Relaxed structures: TaNb5As3P3

Shear strain was applied to TaNb5As3P3 between [010] and [001]. The strain is the decrease of the right angle between them, in hundredths of a radian. Indices refer to the conventional cell of the ordered crystal (Cm). Only the atoms relaxed in the strained cells.

TaNb5As3P3 (Cm), relaxed in r2SCAN (VASP):
{"group": "Cm", "cell": {"a": 12.086, "b": 3.386, "c": 10.212, "beta": 106.39}, "sites": [["As", "2a", 0.1653, 0.5, 0.7246], ["As", "2a", 0.1697, 0.5, 0.386], ["As", "2a", 0.4184, 0.5, 0.6407], ["Nb", "2a", 0.2492, 0, 0.584], ["Nb", "2a", 0.254, 0, 0.2441], ["Nb", "2a", 0.4981, 0, 0.4924], ["Nb", "2a", 0.4984, 0, 0.163], ["Nb", "2a", 0.4992, 0, 0.8429], ["P", "2a", 0.1672, 0.5, 0.0565], ["P", "2a", 0.4151, 0.5, 0.9743], ["P", "2a", 0.4185, 0.5, 0.302], ["Ta", "2a", 0.2511, 0, 0.9241]]}

TaNb5As3P3 (Cm), relaxed in PBEsol (GPAW):
{"group": "Cm", "cell": {"a": 11.93, "b": 3.369, "c": 10.164, "beta": 106.53}, "sites": [["As", "2a", 0.1653, 0.5, 0.7242], ["As", "2a", 0.1702, 0.5, 0.3862], ["As", "2a", 0.419, 0.5, 0.641], ["Nb", "2a", 0.2489, 0, 0.5838], ["Nb", "2a", 0.2537, 0, 0.2439], ["Nb", "2a", 0.4977, 0, 0.4922], ["Nb", "2a", 0.4982, 0, 0.1631], ["Nb", "2a", 0.4988, 0, 0.8428], ["P", "2a", 0.1672, 0.5, 0.0571], ["P", "2a", 0.4157, 0.5, 0.9747], ["P", "2a", 0.4189, 0.5, 0.3019], ["Ta", "2a", 0.2506, 0, 0.924]]}

TaNb5As3P3 (Cm), +1.2% shear strain between [010] and [001], relaxed in r2SCAN (VASP):
12
Lattice="-3.3861 -0.0203 0 1.6828 -1.695 5.7973 0.0613 10.2125 -0.0004" pbc="T T T"
P -1.693 -0.003 1.938
As -1.653 6.826 1.916
As -1.672 3.354 1.968
Nb 0.011 1.626 2.945
Nb 0.031 5.115 2.889
Ta 0.051 8.581 2.912
P -1.642 8.524 4.813
P -1.683 1.647 4.852
As -1.662 5.106 4.85
Nb -0.001 -0.035 5.779
Nb 0.021 3.33 5.775
Nb 0.042 6.906 5.788

TaNb5As3P3 (Cm), +1.2% shear strain between [010] and [001], relaxed in PBEsol (GPAW):
12
Lattice="-3.3691 -0.0202 0 1.6743 -1.6868 5.7184 0.061 10.164 -0.0001" pbc="T T T"
P -1.685 0.002 1.912
As -1.663 3.337 1.946
As -1.645 6.789 1.89
Nb 0.031 5.09 2.847
Nb 0.01 1.618 2.902
Ta 0.051 8.541 2.867
P -1.674 1.637 4.79
As -1.654 5.083 4.792
P -1.634 8.486 4.754
Nb -0.001 -0.034 5.698
Nb 0.02 3.313 5.692
Nb 0.042 6.874 5.705

TaNb5As3P3 (Cm), +2.4% shear strain between [010] and [001], relaxed in r2SCAN (VASP):
12
Lattice="-3.3861 -0.0406 0 1.6726 -1.6848 5.7973 0.1226 10.2125 -0.0004" pbc="T T T"
P -1.694 -0.013 1.938
As -1.614 6.815 1.916
As -1.65 3.343 1.967
Nb 0.021 1.626 2.946
Nb 0.062 5.115 2.89
Ta 0.102 8.581 2.912
As -1.632 5.096 4.85
P -1.591 8.514 4.812
P -1.672 1.637 4.852
Nb -0.002 -0.035 5.779
Nb 0.041 3.33 5.775
Nb 0.083 6.906 5.788

TaNb5As3P3 (Cm), +2.4% shear strain between [010] and [001], relaxed in PBEsol (GPAW):
12
Lattice="-3.3691 -0.0404 0 1.6642 -1.6767 5.7184 0.122 10.164 -0.0001" pbc="T T T"
P -1.685 -0.008 1.912
As -1.642 3.327 1.946
As -1.605 6.779 1.889
Nb 0.061 5.09 2.847
Nb 0.021 1.618 2.902
Ta 0.101 8.541 2.867
P -1.664 1.627 4.79
As -1.623 5.073 4.791
P -1.583 8.475 4.753
Nb -0.002 -0.034 5.699
Nb 0.041 3.313 5.692
Nb 0.083 6.874 5.706

TaNb5As3P3 (Cm), +3.6% shear strain between [010] and [001], relaxed in r2SCAN (VASP):
12
Lattice="-3.3861 -0.0609 0 1.6624 -1.6747 5.7973 0.1839 10.2125 -0.0004" pbc="T T T"
P -1.694 -0.023 1.937
As -1.574 6.805 1.915
As -1.628 3.333 1.966
Nb 0.032 1.626 2.947
Nb 0.092 5.115 2.89
Ta 0.152 8.581 2.913
As -1.601 5.086 4.849
P -1.54 8.504 4.812
P -1.661 1.627 4.851
Nb -0.003 -0.035 5.78
Nb 0.061 3.33 5.776
Nb 0.125 6.906 5.789

TaNb5As3P3 (Cm), +3.6% shear strain between [010] and [001], relaxed in PBEsol (GPAW):
12
Lattice="-3.3691 -0.0606 0 1.654 -1.6666 5.7184 0.183 10.164 -0.0001" pbc="T T T"
P -1.685 -0.018 1.911
As -1.621 3.317 1.945
As -1.566 6.769 1.888
Nb 0.092 5.09 2.848
Nb 0.031 1.618 2.903
Ta 0.152 8.541 2.868
P -1.653 1.617 4.789
As -1.593 5.063 4.791
P -1.532 8.465 4.753
Nb -0.002 -0.034 5.7
Nb 0.061 3.313 5.693
Nb 0.125 6.874 5.707
